Nb2CSTe (P3m1)

The starting structure is a calculated one from the Open Quantum Materials Database.

r2SCAN+D3(BJ): meta-GGA DFT (VASP), gave the structure
RPA@r2SCAN: random-phase approximation (VASP), at the r2SCAN+D3(BJ) geometry
optB88-vdW: plane-wave DFT (VASP), relaxed for itself

Computing times, on virtual CPUs of a shared Intel Xeon server
Method | k-points | One run
r2SCAN+D3(BJ) (VASP) | 14×14×4 | not given
r2SCAN+D3(BJ) (GPAW) | 14×14×4 | 2.6 min on 4 CPUs
optB88-vdW (VASP) | 14×14×4 | not given
TASK (VASP) | 14×14×4 | not given
MS2 (GPAW) | 14×14×4 | 5 min on 2 CPUs
HSE06+D3(BJ) (VASP) | 14×14×4 | not given
RPA@r2SCAN (VASP) | n/a | not given
PBEsol+DMFT (w2dynamics) | 14×14×4 | not given
One run is the wall time to compute the 5-atom cell from scratch, at fixed geometry with those k-points, plus any analysis of its bands, orbitals and charges, which differs between methods. HSE06+D3(BJ) (VASP) takes its exact exchange from every second k-point along each axis. The RPA's time for a cell covers about twenty starts of its program, on the primitive cell and several k-meshes, which count as one run. DMFT's k-points and times are for primitive cells, which can have fewer atoms, and one run covers its bands and all the iterations of its loop.

The formation energy's elemental references include diamond-cubic C and the S8 molecule. The RPA's numerical error is about 5 meV per atom in a crystal with a clear gap and 15 in one without, or at times three times that, so it doesn't resolve smaller differences.

Method | Formation energy (eV/atom) | Volume per atom (Å³)
r2SCAN+D3(BJ) | −0.880 | 17.54
RPA@r2SCAN | −0.849 | n/a
optB88-vdW | −0.787 | 18.11

It has no band gap in r2SCAN+D3(BJ). It has none in HSE06+D3(BJ) either. Dynamical mean-field theory (PBEsol+DMFT in w2dynamics; U = 3 eV and J = 0.48 eV on Nb d; a static U of 3 eV on S p and 2 eV on Te p) describes the paramagnet at 600 K. Such results depend on U and J, and some true Mott insulators stay metals. The paramagnet is a Fermi liquid. It has a mass enhancement of 1.1 and no large unscreened d moment.

The crystal is trigonal, P3m1 (No. 156), with a = 3.331 Å, c = 9.125 Å. Its sites are C 1c (2/3, 1/3, 0.121); S 1b (1/3, 2/3, 0.816); Nb 1a (0, 0, 0.990), 1b (1/3, 2/3, 0.241); Te 1a (0, 0, 0.471).